Computed properties of Pb5SiO8 (P-1)

This crystal was built from Sn3O4 (P21/c) by replacing 83.3% of the Sn by Pb in an ordered pattern, then replacing Sn by Si.

r2SCAN+rVV10: meta-GGA DFT (VASP), gave the structure
HSE06: hybrid DFT (VASP), at the r2SCAN+rVV10 geometry
rev-vdW-DF2: plane-wave DFT (VASP), relaxed for itself

Computing times, on virtual CPUs of a shared Intel Xeon server
Method | k-points | One run
r2SCAN+rVV10 (VASP) | 3×5×4 | 3.9 min on 4 CPUs
rev-vdW-DF2 (VASP) | 3×5×4 | 3 min on 4 CPUs
LAK (VASP) | 3×5×4 | 8.1 min on 1 CPU
HSE06 (VASP) | 2×3×3 | 4.5 min on 16 CPUs
One run is the wall time to compute the 14-atom cell from scratch, at fixed geometry with those k-points, plus any analysis of its bands, orbitals and charges, which differs between methods.

An atom moved by 0.9 Å as the cell relaxed, so its bonds may not be those that it was built with. Spin-orbit coupling is left out of the properties listed below, though the crystal holds Pb. Optical values are for the mean permittivity over polarisations, from direct transitions, broadened by 0.1 eV or more, and lack excitons, local fields and phonons. They have a k-mesh of their own (4×8×6), which can leave them a few per cent off. For HSE06 they come from the transitions of r2SCAN+rVV10, all moved by the difference between the direct gaps, which can jump by a few tenths of an eV where that gap changes its k-point or its bands. The onset of absorption is not the band gap. In tests on known crystals, it was typically 23% too low in PBEsol and 8% too low in r2SCAN, but 9% too high with the hybrid HSE06. In tests on transparent crystals, the index at 589 nm was typically 11% too high in PBEsol and 6% too high in r2SCAN, and 3 or 4% off with the hybrid HSE06.

Property | r2SCAN+rVV10 | HSE06 | rev-vdW-DF2
Band gap (eV) | 2.56 | 3.30 | 2.01
Formation energy (eV/atom) | −1.575 | n/a | −1.501
Volume per atom (Å³) | 15.40 | n/a | 15.80
Onset of strong absorption (10 per μm), in eV | 2.86 | 3.58 | 2.35
Reflectance at 589 nm (%) | 21.1 | 17.8 | 27.8
Refractive index at 589 nm | 2.70 | 2.46 | 3.22

In r2SCAN+rVV10 the gap is indirect; the valence edge is mainly O p; the conduction edge is mainly O p and Pb s.

The crystal is triclinic (P-1). Its primitive cell in extended XYZ format, in Å:
14
Lattice="7.9958 -0.0415 -0.5621 -0.0254 5.162 0.003 -0.8645 0.0036 5.286" pbc="T T T"
O -0.052 1.342 4.384
O 7.158 3.782 0.343
O 6.564 4.274 3.163
O 0.542 0.85 1.563
O 1.599 3.142 2.716
O 5.507 1.982 2.011
O 5.577 0.795 4.818
O 1.529 4.329 -0.091
Si 0 0 0
Pb -0.445 2.583 2.644
Pb 1.851 0.088 3.402
Pb 5.255 5.037 1.325
Pb 4.803 2.727 4.078
Pb 2.303 2.397 0.649